Relaxed structures: TiMnO4

In TiMnO4, one O atom in 24 (next to 1 Mn and 2 Ti) was replaced by N, P or S. All runs used one cell of 36 atoms, in which the atoms and the lattice relaxed.

TiMnO4 (P21/c), spin-polarized, relaxed in HSE06:
{"group": "P2_1/c", "cell": {"a": 5.339, "b": 4.486, "c": 5.324, "beta": 114.03}, "sites": [["Mn", "2a", 0, 0, 0], ["O", "4e", 0.1468, 0.701, 0.8428], ["O", "4e", 0.3416, 0.1858, 0.1455], ["Ti", "2d", 0.5, 0, 0.5]]}

TiMnO4 (P21/c), spin-polarized, relaxed in r2SCAN+rVV10:
{"group": "P2_1/c", "cell": {"a": 5.341, "b": 4.495, "c": 5.322, "beta": 113.96}, "sites": [["Mn", "2a", 0, 0, 0], ["O", "4e", 0.1455, 0.7007, 0.8435], ["O", "4e", 0.3422, 0.1853, 0.1438], ["Ti", "2d", 0.5, 0, 0.5]]}

N substituting for O (next to 1 Mn and 2 Ti) in TiMnO4 (P21/c), 1 in 24, spin-polarized, relaxed in HSE06:
36
Lattice="2.1671 -4.4839 -4.8625 5.3537 4.509 -0.0096 3.1603 -4.5029 4.8823" pbc="T T T"
O 6.404 -1.302 -4.115
O 2.204 -3.576 -3.197
O 4.9 -3.047 -3.186
Ti 3.819 -4.397 -2.463
Mn 1.093 -2.241 -2.43
Mn 6.483 -2.192 -2.423
Ti 3.744 -0.02 -2.412
O 5.287 -5.39 -1.665
O 2.603 -1.414 -1.72
N 7.921 -1.383 -1.743
O 5.308 -0.887 -1.66
O 6.451 -3.151 -0.757
O 6.476 1.36 -0.763
O 3.818 -3.661 -0.702
O 9.161 -3.636 -0.717
O 3.836 0.845 -0.708
Mn 5.329 -8.979 0.02
Mn 5.306 -4.518 0.025
Ti 2.653 -2.25 0.029
Mn 5.343 0.015 0.001
Ti 7.952 -2.34 0.066
O 6.843 -5.314 0.721
O 1.506 -0.83 0.702
O 6.858 -0.832 0.69
O 4.197 -5.852 0.79
O 4.213 -1.337 0.768
O 5.374 -3.597 1.683
O 2.742 -3.085 1.734
O 5.406 0.916 1.669
O 8.093 -3.09 1.781
Mn 4.254 -2.246 2.441
Ti 6.939 -0.016 2.422
O 5.768 -1.406 3.129
O 8.481 -0.886 3.205
O 4.294 -3.139 4.109
Ti 5.847 -2.232 4.871

N substituting for O (next to 1 Mn and 2 Ti) in TiMnO4 (P21/c), 1 in 24, spin-polarized, relaxed in PBEsol:
36
Lattice="2.1768 -4.5035 -4.8412 5.3451 4.5242 -0.02 3.1462 -4.5187 4.8447" pbc="T T T"
Ti 4.859 -2.231 -4.842
O 6.431 -1.306 -4.103
O 2.2 -3.59 -3.182
O 4.907 -3.049 -3.162
Ti 3.846 -4.408 -2.435
Mn 1.103 -2.25 -2.428
Mn 6.552 -2.167 -2.414
Ti 3.759 -0.037 -2.404
N 7.89 -1.39 -1.807
O 5.296 -5.415 -1.672
O 2.607 -1.424 -1.726
O 5.308 -0.903 -1.674
O 6.427 -3.161 -0.768
O 6.447 1.366 -0.775
O 3.795 -3.685 -0.686
O 9.144 -3.653 -0.728
O 3.821 0.848 -0.703
Mn 5.328 -9.002 0.014
Mn 5.291 -4.54 0.024
Ti 7.924 -2.368 0.029
Ti 2.622 -2.258 0.032
Mn 5.323 0.011 -0.002
O 6.855 -0.831 0.647
O 6.84 -5.332 0.684
O 4.217 -1.35 0.744
O 1.508 -0.823 0.691
O 4.206 -5.875 0.765
O 5.37 0.906 1.645
O 5.346 -3.617 1.664
O 2.723 -3.095 1.732
O 8.069 -3.095 1.75
Mn 4.249 -2.261 2.413
Ti 6.942 -0.044 2.39
O 5.761 -1.418 3.081
O 8.481 -0.884 3.164
O 4.266 -3.143 4.079

N substituting for O (next to 1 Mn and 2 Ti) in TiMnO4 (P21/c), 1 in 24, spin-polarized, relaxed in r2SCAN:
36
Lattice="2.1748 -4.5047 -4.8722 5.3661 4.5269 -0.0098 3.1684 -4.522 4.889" pbc="T T T"
O 6.43 -1.309 -4.124
O 2.208 -3.591 -3.201
O 4.918 -3.057 -3.182
Ti 3.832 -4.419 -2.46
Mn 1.097 -2.251 -2.436
Mn 6.519 -2.194 -2.425
Ti 3.757 -0.023 -2.419
N 7.935 -1.393 -1.765
O 5.307 -5.416 -1.673
O 2.613 -1.422 -1.728
O 5.323 -0.896 -1.669
O 6.461 -3.165 -0.759
O 6.484 1.366 -0.765
O 3.821 -3.68 -0.697
O 9.181 -3.654 -0.718
O 3.84 0.847 -0.705
Mn 5.346 -9.015 0.018
Ti 8.038 -6.75 0.013
Mn 5.319 -4.54 0.025
Ti 2.656 -2.259 0.03
Mn 5.354 0.014 0.001
Ti 7.971 -2.354 0.057
O 6.865 -5.338 0.713
O 1.515 -0.829 0.7
O 6.88 -0.836 0.681
O 4.214 -5.878 0.784
O 4.23 -1.347 0.764
O 5.382 -3.615 1.687
O 2.743 -3.098 1.741
O 5.409 0.913 1.671
O 8.11 -3.103 1.784
Mn 4.266 -2.258 2.444
Ti 6.958 -0.025 2.423
O 5.787 -1.415 3.128
O 8.508 -0.889 3.206
O 4.298 -3.151 4.118

N substituting for O (next to 1 Mn and 2 Ti) in TiMnO4 (P21/c), 1 in 24, spin-polarized, relaxed in r2SCAN+rVV10:
36
Lattice="2.166 -4.4936 -4.8613 5.3533 4.5152 -0.0053 3.1652 -4.5105 4.882" pbc="T T T"
Ti 4.857 -2.222 -4.863
O 6.414 -1.305 -4.112
O 2.199 -3.582 -3.193
O 4.905 -3.047 -3.169
Ti 3.821 -4.408 -2.452
Mn 1.092 -2.246 -2.43
Mn 6.502 -2.19 -2.415
Ti 3.746 -0.023 -2.413
N 7.918 -1.389 -1.755
O 5.296 -5.403 -1.666
O 2.606 -1.419 -1.724
O 5.309 -0.896 -1.661
O 6.443 -3.159 -0.754
O 6.465 1.361 -0.758
O 3.81 -3.671 -0.691
O 9.159 -3.646 -0.707
O 3.828 0.844 -0.698
Mn 5.336 -8.991 0.021
Mn 5.308 -4.527 0.028
Ti 2.65 -2.252 0.031
Mn 5.34 0.013 0.005
Ti 7.953 -2.346 0.064
O 6.852 -5.325 0.714
O 1.514 -0.827 0.698
O 6.865 -0.835 0.682
O 4.206 -5.863 0.786
O 4.222 -1.344 0.766
O 5.369 -3.604 1.687
O 2.736 -3.091 1.743
O 5.394 0.909 1.672
O 8.09 -3.096 1.79
Mn 4.257 -2.253 2.443
Ti 6.944 -0.024 2.424
O 5.778 -1.412 3.124
O 8.494 -0.888 3.207
O 4.29 -3.144 4.114

P substituting for O (next to 1 Mn and 2 Ti) in TiMnO4 (P21/c), 1 in 24, spin-polarized, relaxed in HSE06:
36
Lattice="2.1752 -4.5809 -4.8645 5.7633 4.8645 -0.0722 3.2021 -4.6935 4.9837" pbc="T T T"
O 6.636 -1.352 -4.235
O 2.17 -3.506 -3.265
O 5.043 -3.156 -3.313
Ti 3.799 -4.161 -2.733
Mn 6.695 -2.183 -2.639
Ti 3.964 -0.191 -2.346
O 5.639 -0.794 -1.757
O 2.715 -1.396 -1.692
O 4.97 -5.54 -1.473
O 6.709 -3.109 -0.941
O 6.823 1.854 -0.88
O 3.365 -4.077 -0.754
O 4.095 0.933 -0.817
O 9.401 -3.552 -0.695
P 3.708 -5.612 -0.457
Mn 5.671 0.168 -0.093
Mn 10.973 -4.419 0.019
Mn 5.916 -4.493 0.052
Ti 2.576 -2.283 0.237
Ti 7.904 -2.47 0.316
O 4.182 -1.551 0.706
O 7.179 -0.785 0.708
O 4.426 -5.662 0.923
O 7.284 -5.576 0.872
O 1.4 -0.877 0.854
O 6.165 -3.518 1.528
O 5.773 1.082 1.604
O 2.717 -3.272 1.776
O 8.621 -2.952 1.865
Mn 4.438 -2.401 2.378
Ti 7.192 0.184 2.492
Mn 4.268 -6.884 2.639
O 5.98 -1.261 3.115
O 8.83 -0.682 3.18
O 4.608 -3.178 4.048
Ti 6.134 -2.262 4.681

P substituting for O (next to 1 Mn and 2 Ti) in TiMnO4 (P21/c), 1 in 24, spin-polarized, relaxed in r2SCAN:
36
Lattice="2.1903 -4.5708 -4.8821 5.707 4.7976 -0.0624 3.2205 -4.6775 4.9947" pbc="T T T"
O 6.636 -1.35 -4.237
O 2.167 -3.526 -3.272
O 5.049 -3.131 -3.308
Ti 3.813 -4.169 -2.741
Mn 6.7 -2.187 -2.637
Ti 3.991 -0.162 -2.364
Mn 6.764 2.574 -2.409
O 2.722 -1.408 -1.706
O 5.644 -0.815 -1.75
O 4.978 -5.564 -1.497
O 6.669 -3.14 -0.95
O 6.768 1.756 -0.859
O 4.064 0.905 -0.785
O 3.408 -4.06 -0.749
O 9.385 -3.571 -0.689
P 3.698 -5.621 -0.493
Mn 5.643 0.125 -0.066
Mn 10.97 -4.449 0.008
Mn 5.873 -4.509 0.064
Ti 2.611 -2.256 0.197
Ti 7.876 -2.532 0.316
O 4.218 -1.516 0.716
O 7.151 -0.83 0.726
O 1.428 -0.881 0.832
O 4.4 -5.721 0.902
O 7.289 -5.544 0.851
O 6.097 -3.519 1.538
O 5.736 1.057 1.619
O 2.75 -3.27 1.764
O 8.548 -3.064 1.906
Mn 4.435 -2.401 2.39
Ti 7.185 0.163 2.488
O 5.958 -1.289 3.122
O 8.803 -0.744 3.201
O 4.575 -3.196 4.075
Ti 6.118 -2.27 4.702

P substituting for O (next to 1 Mn and 2 Ti) in TiMnO4 (P21/c), 1 in 24, spin-polarized, relaxed in r2SCAN+rVV10:
36
Lattice="2.1821 -4.5507 -4.8688 5.6664 4.7526 -0.0485 3.2283 -4.656 4.989" pbc="T T T"
O 6.611 -1.348 -4.22
O 2.157 -3.513 -3.263
O 5.035 -3.118 -3.289
Ti 3.801 -4.157 -2.723
Mn 6.685 -2.183 -2.618
Ti 3.996 -0.151 -2.361
Mn 6.721 2.534 -2.384
O 2.713 -1.405 -1.701
O 5.629 -0.822 -1.733
O 4.958 -5.555 -1.491
O 6.629 -3.153 -0.948
O 4.037 0.887 -0.766
O 6.726 1.72 -0.834
O 3.396 -4.046 -0.739
O 9.336 -3.564 -0.665
P 3.67 -5.613 -0.491
Mn 10.942 -4.435 0.02
Mn 5.612 0.101 -0.043
Mn 5.834 -4.511 0.064
Ti 2.615 -2.239 0.188
Ti 7.815 -2.561 0.348
O 4.223 -1.503 0.72
O 7.122 -0.848 0.745
O 1.436 -0.884 0.837
O 4.383 -5.71 0.904
O 7.276 -5.521 0.857
O 6.079 -3.5 1.528
O 5.713 1.042 1.628
O 2.76 -3.259 1.762
O 8.511 -3.093 1.936
Mn 4.428 -2.395 2.394
Ti 7.16 0.154 2.501
O 5.935 -1.297 3.124
O 8.772 -0.762 3.215
O 4.557 -3.197 4.082
Ti 6.11 -2.269 4.708

S substituting for O (next to 1 Mn and 2 Ti) in TiMnO4 (P21/c), 1 in 24, spin-polarized, relaxed in HSE06:
36
Lattice="2.1466 -4.4709 -4.8752 5.4646 4.6155 -0.0481 3.1366 -4.5457 4.9491" pbc="T T T"
Mn 7.583 0.117 -4.888
O 6.482 -1.219 -4.146
O 4.914 -2.912 -3.286
O 2.236 -3.539 -3.23
Ti 3.982 -4.271 -2.593
Mn 6.444 -2.168 -2.501
Ti 3.787 -0.021 -2.384
O 5.348 -5.302 -1.671
O 2.612 -1.39 -1.737
S 8.138 -1.256 -1.678
O 5.305 -0.87 -1.666
O 6.444 -3.121 -0.764
O 6.592 1.438 -0.761
O 3.877 -3.589 -0.72
O 3.883 0.9 -0.719
O 9.191 -3.653 -0.635
Ti 2.608 -2.318 -0.013
Mn 5.283 -4.514 0.07
Mn 5.359 0.02 0.051
Ti 7.852 -2.442 0.212
O 1.557 -0.787 0.676
O 6.864 -5.257 0.753
O 4.225 -1.288 0.787
O 6.857 -0.829 0.806
O 4.167 -5.871 0.869
O 5.406 -3.563 1.704
O 5.437 0.952 1.655
O 2.743 -3.092 1.754
O 8.192 -3.084 1.891
Mn 4.282 -2.209 2.436
Ti 7.071 0.122 2.441
Mn 4.241 -6.77 2.489
O 5.801 -1.349 3.131
O 8.552 -0.814 3.225
O 4.31 -3.096 4.129
Ti 5.831 -2.172 4.778

S substituting for O (next to 1 Mn and 2 Ti) in TiMnO4 (P21/c), 1 in 24, spin-polarized, relaxed in PBEsol:
36
Lattice="2.1488 -4.4852 -4.8525 5.462 4.6315 -0.0525 3.1244 -4.5537 4.9132" pbc="T T T"
Mn 7.579 0.128 -4.86
O 6.497 -1.213 -4.131
O 4.915 -2.893 -3.263
O 2.227 -3.554 -3.203
Ti 4.008 -4.28 -2.572
Mn 6.465 -2.161 -2.511
Ti 3.81 -0.025 -2.376
O 5.351 -5.322 -1.663
O 2.62 -1.393 -1.734
S 8.144 -1.255 -1.684
O 5.321 -0.865 -1.66
O 6.401 -3.133 -0.79
O 6.565 1.44 -0.765
O 3.851 -3.615 -0.706
O 3.873 0.911 -0.702
O 9.171 -3.647 -0.644
Ti 2.576 -2.325 -0.019
Mn 5.344 0.024 0.048
Mn 5.259 -4.535 0.073
Ti 7.804 -2.486 0.185
O 6.869 -5.248 0.726
O 1.552 -0.787 0.674
O 4.231 -1.293 0.776
O 6.863 -0.826 0.752
O 4.198 -5.873 0.859
O 5.424 0.961 1.641
O 5.385 -3.566 1.688
O 2.729 -3.092 1.752
O 8.176 -3.08 1.881
Mn 4.274 -2.214 2.399
Ti 7.075 0.098 2.41
Mn 4.237 -6.784 2.455
O 5.802 -1.343 3.078
O 8.558 -0.805 3.195
O 4.28 -3.101 4.111
Ti 5.798 -2.183 4.73

S substituting for O (next to 1 Mn and 2 Ti) in TiMnO4 (P21/c), 1 in 24, spin-polarized, relaxed in r2SCAN:
36
Lattice="2.1525 -4.4897 -4.885 5.4802 4.6333 -0.0464 3.145 -4.5608 4.9552" pbc="T T T"
Mn 7.61 0.131 -4.898
O 6.503 -1.221 -4.157
O 4.931 -2.916 -3.284
O 2.241 -3.553 -3.234
Ti 4.008 -4.299 -2.599
Mn 6.468 -2.172 -2.512
Ti 3.804 -0.022 -2.388
O 5.369 -5.326 -1.673
O 2.622 -1.396 -1.742
S 8.158 -1.253 -1.682
O 5.323 -0.874 -1.668
O 6.448 -3.136 -0.775
O 6.601 1.439 -0.762
O 3.882 -3.606 -0.717
O 3.89 0.907 -0.711
O 9.213 -3.659 -0.638
Ti 2.613 -2.329 -0.015
Mn 5.291 -4.536 0.074
Mn 5.372 0.025 0.052
Ti 7.86 -2.469 0.203
O 6.892 -5.267 0.749
O 1.564 -0.787 0.673
O 4.237 -1.297 0.789
O 6.88 -0.834 0.794
O 4.191 -5.888 0.868
O 5.414 -3.575 1.709
O 5.448 0.959 1.66
O 2.745 -3.103 1.762
O 8.211 -3.092 1.898
Mn 4.292 -2.222 2.437
Ti 7.095 0.108 2.441
Mn 4.256 -6.796 2.486
O 5.821 -1.353 3.128
O 8.584 -0.813 3.23
O 4.312 -3.109 4.145
Ti 5.852 -2.174 4.788

S substituting for O (next to 1 Mn and 2 Ti) in TiMnO4 (P21/c), 1 in 24, spin-polarized, relaxed in r2SCAN+rVV10:
36
Lattice="2.1389 -4.4819 -4.8727 5.4574 4.6214 -0.0375 3.1428 -4.5524 4.95" pbc="T T T"
Mn 7.587 0.134 -4.888
O 6.479 -1.228 -4.144
O 4.9 -2.902 -3.269
O 2.225 -3.549 -3.221
Ti 3.972 -4.274 -2.58
Mn 6.438 -2.172 -2.494
Ti 3.779 -0.023 -2.382
O 5.355 -5.311 -1.668
O 2.613 -1.398 -1.737
S 8.149 -1.285 -1.679
O 5.31 -0.87 -1.66
O 6.417 -3.131 -0.761
O 3.862 -3.604 -0.707
O 3.87 0.898 -0.701
O 6.567 1.435 -0.746
O 9.177 -3.664 -0.615
Ti 2.604 -2.317 -0.003
Mn 5.274 -4.532 0.077
Mn 5.356 0.021 0.052
Ti 7.828 -2.462 0.225
O 1.569 -0.78 0.67
O 6.873 -5.259 0.753
O 4.229 -1.305 0.786
O 6.864 -0.831 0.796
O 4.176 -5.887 0.867
O 5.396 -3.575 1.716
O 5.421 0.944 1.665
O 2.734 -3.096 1.767
O 8.179 -3.089 1.916
Mn 4.277 -2.219 2.442
Mn 4.241 -6.783 2.494
Ti 7.056 0.115 2.452
O 5.808 -1.355 3.124
O 8.56 -0.812 3.233
O 4.299 -3.104 4.147
Ti 5.858 -2.164 4.789
